Relaxed structures: CdZn3S2Te2

In CdZn3S2Te2, every Cd atom was replaced by Mg, Hg or Pb. Each began in the structure of CdZn3S2Te2, and the atoms and the lattice relaxed within its symmetry.

CdZn3S2Te2 (R3m), relaxed in vdW-DF-cx (SIESTA):
{"group": "R3m", "cell": {"a": 4.102, "c": 40.985}, "sites": [["Cd", "3a", 0, 0, 0.3725], ["S", "3a", 0, 0, 0.5566], ["S", "3a", 0, 0, 0.8182], ["Te", "3a", 0, 0, 0.0725], ["Te", "3a", 0, 0, 0.3051], ["Zn", "3a", 0, 0, 0.1369], ["Zn", "3a", 0, 0, 0.613], ["Zn", "3a", 0, 0, 0.8751]]}

MgZn3S2Te2 (R3m), relaxed in vdW-DF-cx (SIESTA):
{"group": "R3m", "cell": {"a": 4.096, "c": 40.925}, "sites": [["Mg", "3a", 0, 0, 0.6263], ["S", "3a", 0, 0, 0.182], ["S", "3a", 0, 0, 0.4436], ["Te", "3a", 0, 0, 0.6945], ["Te", "3a", 0, 0, 0.9281], ["Zn", "3a", 0, 0, 0.125], ["Zn", "3a", 0, 0, 0.387], ["Zn", "3a", 0, 0, 0.8635]]}

HgZn3S2Te2 (R3m), relaxed in vdW-DF-cx (SIESTA):
{"group": "R3m", "cell": {"a": 4.11, "c": 40.871}, "sites": [["Hg", "3a", 0, 0, 0.3722], ["S", "3a", 0, 0, 0.5567], ["S", "3a", 0, 0, 0.8181], ["Te", "3a", 0, 0, 0.0725], ["Te", "3a", 0, 0, 0.3053], ["Zn", "3a", 0, 0, 0.137], ["Zn", "3a", 0, 0, 0.6131], ["Zn", "3a", 0, 0, 0.8751]]}

PbZn3S2Te2 (R3m), unstable to distortion according to a learned potential, relaxed in PBEsol (our DFT code):
{"group": "R3m", "cell": {"a": 3.981, "c": 45.515}, "sites": [["Pb", "3a", 0, 0, 0.6256], ["S", "3a", 0, 0, 0.1784], ["S", "3a", 0, 0, 0.446], ["Te", "3a", 0, 0, 0.7028], ["Te", "3a", 0, 0, 0.9174], ["Zn", "3a", 0, 0, 0.1264], ["Zn", "3a", 0, 0, 0.3948], ["Zn", "3a", 0, 0, 0.8586]]}

PbZn3S2Te2 (R3m), unstable to distortion according to a learned potential, relaxed in vdW-DF-cx (SIESTA):
{"group": "R3m", "cell": {"a": 4.022, "c": 45.081}, "sites": [["Pb", "3a", 0, 0, 0.6269], ["S", "3a", 0, 0, 0.1785], ["S", "3a", 0, 0, 0.4463], ["Te", "3a", 0, 0, 0.7025], ["Te", "3a", 0, 0, 0.9177], ["Zn", "3a", 0, 0, 0.1258], ["Zn", "3a", 0, 0, 0.3945], ["Zn", "3a", 0, 0, 0.8578]]}

PbZn3S2Te2 (R3m), held on the lattice of CdZn3S2Te2, relaxed in r2SCAN (our DFT code):
{"group": "R3m", "cell": {"a": 4.132, "c": 41.131}, "sites": [["Pb", "3a", 0, 0, 0.6273], ["S", "3a", 0, 0, 0.1803], ["S", "3a", 0, 0, 0.4478], ["Te", "3a", 0, 0, 0.7042], ["Te", "3a", 0, 0, 0.9186], ["Zn", "3a", 0, 0, 0.1241], ["Zn", "3a", 0, 0, 0.3921], ["Zn", "3a", 0, 0, 0.8555]]}

PbZn3S2Te2 (R3m), held on the lattice of CdZn3S2Te2, relaxed in PBEsol (our DFT code):
{"group": "R3m", "cell": {"a": 4.094, "c": 40.874}, "sites": [["Pb", "3a", 0, 0, 0.3725], ["S", "3a", 0, 0, 0.552], ["S", "3a", 0, 0, 0.8195], ["Te", "3a", 0, 0, 0.0816], ["Te", "3a", 0, 0, 0.2961], ["Zn", "3a", 0, 0, 0.1447], ["Zn", "3a", 0, 0, 0.6077], ["Zn", "3a", 0, 0, 0.8759]]}

PbZn3S2Te2 (R3m), held on the lattice of CdZn3S2Te2, relaxed in vdW-DF-cx (SIESTA):
{"group": "R3m", "cell": {"a": 4.102, "c": 41.004}, "sites": [["Pb", "3a", 0, 0, 0.3723], ["S", "3a", 0, 0, 0.5509], ["S", "3a", 0, 0, 0.8196], ["Te", "3a", 0, 0, 0.0822], ["Te", "3a", 0, 0, 0.2958], ["Zn", "3a", 0, 0, 0.1462], ["Zn", "3a", 0, 0, 0.6067], ["Zn", "3a", 0, 0, 0.8764]]}
